Relaxed structures: BeCd4Zn3Te8

Biaxial strain was applied to BeCd4Zn3Te8 in the (100) plane. Positive strain is tensile. Indices refer to the conventional cell of the ordered crystal (Pm). The atoms and the rest of the lattice relaxed, so that the only stress is the imposed one.

BeCd4Zn3Te8 (Pm), -2% biaxial strain in the (100) plane, relaxed in LDA:
{"group": "Pm", "cell": {"a": 7.665, "b": 4.233, "c": 14.005, "beta": 90.3}, "sites": [["Be", "1b", 0.1694, 0.5, 0.0054], ["Cd", "1a", 0.3276, 0, 0.7584], ["Cd", "1a", 0.6651, 0, 0.9978], ["Cd", "1b", 0.8411, 0.5, 0.2519], ["Cd", "1b", 0.8414, 0.5, 0.7485], ["Te", "1a", 0.3098, 0, 0.9527], ["Te", "1a", 0.336, 0, 0.432], ["Te", "1a", 0.6458, 0, 0.1922], ["Te", "1a", 0.6542, 0, 0.6818], ["Te", "1b", 0.1671, 0.5, 0.6747], ["Te", "1b", 0.1735, 0.5, 0.1785], ["Te", "1b", 0.838, 0.5, 0.4469], ["Te", "1b", 0.8724, 0.5, 0.9435], ["Zn", "1a", 0.3265, 0, 0.2472], ["Zn", "1a", 0.6616, 0, 0.497], ["Zn", "1b", 0.1705, 0.5, 0.4916]]}

BeCd4Zn3Te8 (Pm), -1% biaxial strain in the (100) plane, relaxed in LDA:
{"group": "Pm", "cell": {"a": 7.595, "b": 4.276, "c": 14.148, "beta": 90.32}, "sites": [["Be", "1b", 0.1681, 0.5, 0.0055], ["Cd", "1a", 0.3278, 0, 0.7589], ["Cd", "1a", 0.6652, 0, 0.9988], ["Cd", "1b", 0.8412, 0.5, 0.253], ["Cd", "1b", 0.8423, 0.5, 0.7485], ["Te", "1a", 0.3076, 0, 0.9522], ["Te", "1a", 0.3331, 0, 0.4313], ["Te", "1a", 0.649, 0, 0.192], ["Te", "1a", 0.6572, 0, 0.6813], ["Te", "1b", 0.171, 0.5, 0.6744], ["Te", "1b", 0.1756, 0.5, 0.1779], ["Te", "1b", 0.8351, 0.5, 0.4467], ["Te", "1b", 0.8694, 0.5, 0.9427], ["Zn", "1a", 0.3267, 0, 0.2472], ["Zn", "1a", 0.6606, 0, 0.4975], ["Zn", "1b", 0.17, 0.5, 0.4922]]}

BeCd4Zn3Te8 (Pm), +1% biaxial strain in the (100) plane, relaxed in LDA:
{"group": "Pm", "cell": {"a": 7.461, "b": 4.362, "c": 14.433, "beta": 90.32}, "sites": [["Be", "1b", 0.166, 0.5, 0.0058], ["Cd", "1a", 0.3275, 0, 0.7597], ["Cd", "1a", 0.666, 0, 0.0006], ["Cd", "1b", 0.8408, 0.5, 0.2549], ["Cd", "1b", 0.8431, 0.5, 0.7486], ["Te", "1a", 0.3038, 0, 0.9512], ["Te", "1a", 0.3281, 0, 0.4302], ["Te", "1a", 0.655, 0, 0.1915], ["Te", "1a", 0.6628, 0, 0.6804], ["Te", "1b", 0.178, 0.5, 0.6738], ["Te", "1b", 0.1794, 0.5, 0.1769], ["Te", "1b", 0.8299, 0.5, 0.4462], ["Te", "1b", 0.864, 0.5, 0.9414], ["Zn", "1a", 0.327, 0, 0.2471], ["Zn", "1a", 0.6591, 0, 0.4985], ["Zn", "1b", 0.1695, 0.5, 0.4932]]}

BeCd4Zn3Te8 (Pm), +2% biaxial strain in the (100) plane, relaxed in LDA:
{"group": "Pm", "cell": {"a": 7.398, "b": 4.405, "c": 14.576, "beta": 90.33}, "sites": [["Be", "1b", 0.1649, 0.5, 0.0058], ["Cd", "1a", 0.3274, 0, 0.7599], ["Cd", "1a", 0.6664, 0, 0.0015], ["Cd", "1b", 0.8406, 0.5, 0.2558], ["Cd", "1b", 0.8431, 0.5, 0.7487], ["Te", "1a", 0.302, 0, 0.9507], ["Te", "1a", 0.3258, 0, 0.4298], ["Te", "1a", 0.6579, 0, 0.1915], ["Te", "1a", 0.6655, 0, 0.6799], ["Te", "1b", 0.1811, 0.5, 0.6737], ["Te", "1b", 0.1812, 0.5, 0.1763], ["Te", "1b", 0.8276, 0.5, 0.446], ["Te", "1b", 0.8613, 0.5, 0.9408], ["Zn", "1a", 0.3271, 0, 0.247], ["Zn", "1a", 0.6586, 0, 0.4989], ["Zn", "1b", 0.1694, 0.5, 0.4938]]}

BeCd4Zn3Te8 (Pm), +2% biaxial strain in the (100) plane, other dimensions held, relaxed in LDA:
{"group": "Pm", "cell": {"a": 7.526, "b": 4.405, "c": 14.576, "beta": 90.33}, "sites": [["Be", "1b", 0.1653, 0.5, 0.0056], ["Cd", "1a", 0.3279, 0, 0.7587], ["Cd", "1a", 0.6661, 0, 0.0011], ["Cd", "1b", 0.84, 0.5, 0.2546], ["Cd", "1b", 0.8424, 0.5, 0.7486], ["Te", "1a", 0.3044, 0, 0.9505], ["Te", "1a", 0.3285, 0, 0.4306], ["Te", "1a", 0.655, 0, 0.1917], ["Te", "1a", 0.6635, 0, 0.6804], ["Te", "1b", 0.1771, 0.5, 0.6743], ["Te", "1b", 0.179, 0.5, 0.1771], ["Te", "1b", 0.8305, 0.5, 0.4458], ["Te", "1b", 0.8632, 0.5, 0.9415], ["Zn", "1a", 0.3274, 0, 0.2471], ["Zn", "1a", 0.6601, 0, 0.4986], ["Zn", "1b", 0.1696, 0.5, 0.4938]]}
